Computed properties of InAlO3 (P21/m)

This crystal was modelled from ScAlO3 (P21/m) by replacing Sc by In.

Our DFT code relaxed the cell in HSE06, with our DFT code's soft PAW datasets, plane waves to 420 eV, Gaussian smearing of 0.02 eV. That geometry also served for RPA@r2SCAN (VASP). A copy was also relaxed with r2SCAN (our DFT code) and the machine-learned potential MACE-MPA-0.

Computing times, on virtual CPUs of a shared AMD EPYC server
Method | k-points | One run
HSE06 (our DFT code) | 5×7×3 | 44 s on 2 CPUs
r2SCAN (our DFT code) | 5×7×3 | 28 s on 1 CPU
TPSS (VASP) | 5×7×3 | not given
mTASK (VASP) | 5×7×3 | not given
r2SCANh (VASP) | 3×4×2 | not given
RPA@r2SCAN (VASP) | n/a | not given
HSE06+BSE (VASP) | 5×7×3 | not given
MACE-MPA-0 | n/a | under 1 s on 1 CPU
One run is the wall time to compute the 10-atom cell from scratch, at fixed geometry with those k-points, plus any analysis of its bands, orbitals and charges, which differs between methods. The time of a method with +BSE in its name includes its semilocal bands and screening, but not the run whose gap it borrows. The RPA's time for a cell covers about twenty starts of its program, on the primitive cell and several k-meshes, which count as one run.

The RPA's numerical error is about 5 meV per atom in a crystal with a clear gap and 15 in one without, or at times three times that, so it doesn't resolve smaller differences.

data_InAlO3
_symmetry_space_group_name_H-M 'P21/m'
_symmetry_Int_Tables_number 11
_cell_length_a 5.233
_cell_length_b 3.29
_cell_length_c 7.561
_cell_angle_alpha 90
_cell_angle_beta 107.13
_cell_angle_gamma 90
loop_
_atom_site_label
_atom_site_fract_x
_atom_site_fract_y
_atom_site_fract_z
O1 0.8059 0.25 0.3802
O2 0.6418 0.75 0.104
O3 0.2404 0.25 0.2384
Al1 0.5276 0.25 0.1623
In1 0.0529 0.75 0.3232

Al has 5 O at 1.76 to 1.95 Å; In has 6 O at 2.11 to 2.30 Å.

Property | Method and value
Band gap (eV) | HSE06 gives 4.20, r2SCAN gives 3.14
Formation energy (eV/atom) | HSE06 gives −2.355, r2SCAN gives −2.526, RPA@r2SCAN gives −2.575, MACE-MPA-0 gives −2.426
Volume per atom (Å³) | HSE06 gives 12.44, r2SCAN gives 12.47, MACE-MPA-0 gives 12.93
Bulk modulus (GPa) | MACE-MPA-0 gives 128
Harmonic-mean electron mass (m_e) | r2SCAN gives 0.342
Shear modulus (GPa) | MACE-MPA-0 gives 61

Excitons were added by the Bethe-Salpeter equation (HSE06+BSE, in VASP), on r2SCAN bands moved rigidly to the gap of HSE06. The equation's k-mesh and limited bands can put its refractive index 5% off, or 10% near the absorption edge. HSE06's gap is often 1 to 3 eV too narrow in a wide-gap crystal, and about 1 eV in a thin film, which puts the excitons too low by as much, and an index up to 15% too high. In HSE06+BSE, the mean refractive index at 589 nm is 1.90.

At 0 K, HSE06 finds no imaginary vibration at the zone centre.